Cubic Cs2AuMnF6 from first principles

The starting structure is that of Rb2AgRhF6 (Fm-3m), with Rh replaced by Mn, Rb replaced by Cs, and Ag replaced by Au.

VASP relaxed the atoms and the lattice in PBE+U, with PBE PAW potentials (F, Mn_pv, Cs_sv, Au), a 520 eV cutoff, Gaussian smearing of 0.05 eV, U = 3.9 eV on Mn d and 5×5×5 k-points along the computed cell's own vectors. r2SCAN was run once at that geometry, with no U, from the same starting spins. The spins are collinear and spin–orbit coupling is left out, so no moment has an orbital part. An atom's moment is the part within a sphere round it, so the atoms' moments needn't add up to the cell's. In a test, such moments on V to Ni lay typically 0.2 to 0.4 μB from measured ordered moments. In a test, a search of spin orders like the one below ended with antiparallel spins for three in four known antiferromagnets, and with parallel ones for seven in eight ferromagnets.

Computing times, on virtual CPUs of a shared server
Method | k-points | Work | Runs | Total CPU time
PBE+U (VASP) | 5×5×5 | 1 cell of 10 atoms, relaxed | 7 | 3.3 h
r2SCAN (VASP) | 5×5×5 | 1 cell of 10 atoms, fixed geometry | 1 | 11 min
A total includes any relaxation, mostly from another method's geometry, and further runs for band edges, spin states, other properties or references, whose cells and meshes can differ.

A machine-learned potential finds that the relaxed structure, once disturbed, distorts and gains about 84 meV per atom or more. In a metal, r2SCAN tends to overstate moments. The PBE+U formation energy is against the pure elements, each relaxed by the same method but with no U on Mn. It includes the fitted corrections of Wang et al. (2021) that the Materials Project uses: −0.462 eV for each F and −1.668 eV for each Mn. In a test on known compounds, such values lay typically 0.05 eV per atom from measured enthalpies, and over 0.18 in one case of ten. It doesn't show whether the crystal is stable against other compounds.

Net spin moment of the 10-atom cell: PBE+U gives 4.00 μB, r2SCAN gives 4.00 μB
Formation energy: PBE+U gives −2.465 eV/atom
Volume: PBE+U gives 17.96 Å³ per atom

In PBE+U the state given has parallel spins, and no gap or one of under 0.1 eV. Its spins started with sizes of 5 μB on Mn. The crystal was first relaxed from a start with parallel spins, and two other patterns of signs were then tried at that geometry. The first state is the one given. The nearest other had antiparallel spins that cancel, and lay 95 meV per atom of Mn above it. An order that wasn't tried may lie lower. The relaxation kept the symmetry of the atoms and their starting spins. Any distortions of under 0.02 Å were then averaged out.

The crystal is cubic, Fm-3m (No. 225), with a = 8.956 Å. These and the sites are of the conventional cell, and the computed one has 10 atoms.

Element | Site | Position | Spin moment in PBE+U (μB) | Spin moment in r2SCAN (μB)
F | 24e | 0, 0, 0.2304 | −0.03 | −0.01
Mn | 4a | 0, 0, 0 | 4.35 | 4.14
Cs | 8c | 1/4, 1/4, 1/4 | 0.00 | 0.00
Au | 4b | 0, 0, 1/2 | −0.32 | −0.25